Relaxed structures: Mg2CdHg4Te7

In Mg2CdHg4Te7, every Te atom was replaced by S or Se. Each began in the structure of Mg2CdHg4Te7, and the atoms and the lattice relaxed within its symmetry.

Mg2CdHg4S7 (R3m), relaxed in PBEsol:
{"group": "R3m", "cell": {"a": 4.116, "c": 69.985}, "sites": [["Cd", "3a", 0, 0, 0.2861], ["Hg", "3a", 0, 0, 0.1443], ["Hg", "3a", 0, 0, 0.4285], ["Hg", "3a", 0, 0, 0.5712], ["Hg", "3a", 0, 0, 0.7131], ["Mg", "3a", 0, 0, 0.8571], ["Mg", "3a", 0, 0, 0.999], ["S", "3a", 0, 0, 0.034], ["S", "3a", 0, 0, 0.1807], ["S", "3a", 0, 0, 0.3223], ["S", "3a", 0, 0, 0.4648], ["S", "3a", 0, 0, 0.6075], ["S", "3a", 0, 0, 0.7493], ["S", "3a", 0, 0, 0.8921]]}

Mg2CdHg4Se7 (R3m), relaxed in PBEsol:
{"group": "R3m", "cell": {"a": 4.305, "c": 73.177}, "sites": [["Cd", "3a", 0, 0, 0.2861], ["Hg", "3a", 0, 0, 0.144], ["Hg", "3a", 0, 0, 0.4285], ["Hg", "3a", 0, 0, 0.5712], ["Hg", "3a", 0, 0, 0.7132], ["Mg", "3a", 0, 0, 0.857], ["Mg", "3a", 0, 0, 0.999], ["Se", "3a", 0, 0, 0.0343], ["Se", "3a", 0, 0, 0.1804], ["Se", "3a", 0, 0, 0.3222], ["Se", "3a", 0, 0, 0.4648], ["Se", "3a", 0, 0, 0.6075], ["Se", "3a", 0, 0, 0.7494], ["Se", "3a", 0, 0, 0.8923]]}
